Relaxed structures: PdZrWSe6

Sheets with different numbers of layers were taken from layered PdZrWSe6, stacked as in the bulk. Each sheet stands free in vacuum, and its atoms and in-plane lattice relaxed.

PdZrWSe6 (Cm), relaxed in rVV10:
{"group": "Cm", "cell": {"a": 12.502, "b": 3.458, "c": 10.604, "beta": 115.23}, "sites": [["Pd", "2a", 0.0041, 0, 0.0031], ["Se", "2a", 0.0084, 0, 0.2403], ["Se", "2a", 0.1501, 0.5, 0.5282], ["Se", "2a", 0.223, 0, 0.1308], ["Se", "2a", 0.2818, 0.5, 0.8872], ["Se", "2a", 0.3363, 0, 0.4482], ["Se", "2a", 0.4998, 0.5, 0.7627], ["W", "2a", 0.1787, 0.5, 0.287], ["Zr", "2a", 0.318, 0, 0.7125]]}

A sheet of PdZrWSe6 (Cm), 1 layer, relaxed in r2SCAN+D3(BJ):
9
Lattice="9.675 -0.0088 0 -0.5933 3.3447 0 0 0 16.9289" pbc="T T F"
Se 1.519 0.269 6.53
Se 7.134 2.99 6.988
Se 4.443 0.788 7.079
W 2.462 2.162 7.993
Pd 0.031 0.006 8.433
Zr 6.621 1.174 8.896
Se 2.017 0.358 9.788
Se 4.411 2.507 9.795
Se 7.69 3.089 10.444

A sheet of PdZrWSe6 (Cm), 1 layer, relaxed in rVV10:
9
Lattice="9.7973 0.0007 0 -0.5974 3.3682 0 0 0 16.9289" pbc="T T F"
Se 1.535 0.272 6.489
Se 7.217 3.017 6.945
Se 4.515 0.801 7.04
W 2.491 2.179 7.995
Pd 0.024 0.004 8.438
Zr 6.712 1.191 8.885
Se 2.045 0.363 9.826
Se 4.476 2.531 9.833
Se 7.786 3.118 10.497

A sheet of PdZrWSe6 (Cm), 2 layers, relaxed in r2SCAN+D3(BJ):
18
Lattice="9.7067 -0.0072 0 -0.5946 3.3523 0 0 0 23.0806" pbc="T T F"
Se 1.536 0.272 6.541
Se 7.156 2.998 7.012
Se 4.456 0.79 7.098
W 2.473 2.168 8.004
Pd 0.037 0.007 8.437
Zr 6.626 1.175 8.914
Se 2.026 0.359 9.793
Se 4.418 2.512 9.814
Se 7.707 3.096 10.418
Se 0.189 1.762 12.68
Se 6.371 1.13 13.14
Se 3.079 2.275 13.226
W 1.703 0.302 14.152
Pd 8.373 1.485 14.553
Zr 5.266 2.663 15.041
Se 3.657 0.649 15.939
Se 0.645 1.843 15.932
Se 6.951 1.233 16.564

A sheet of PdZrWSe6 (Cm), 2 layers, relaxed in rVV10:
18
Lattice="9.8452 -0.0009 0 -0.6009 3.3878 0 0 0 23.0806" pbc="T T F"
Se 1.55 0.275 6.459
Se 7.243 3.032 6.932
Se 4.525 0.803 7.029
W 2.498 2.19 7.963
Pd 0.023 0.004 8.397
Zr 6.723 1.192 8.868
Se 2.048 0.363 9.788
Se 4.482 2.542 9.813
Se 7.803 3.131 10.423
Se 0.195 1.782 12.68
Se 6.46 1.146 13.145
Se 3.144 2.305 13.228
W 1.733 0.307 14.186
Pd 8.493 1.507 14.6
Zr 5.36 2.698 15.078
Se 3.727 0.661 16.008
Se 0.668 1.866 16.005
Se 7.051 1.251 16.656
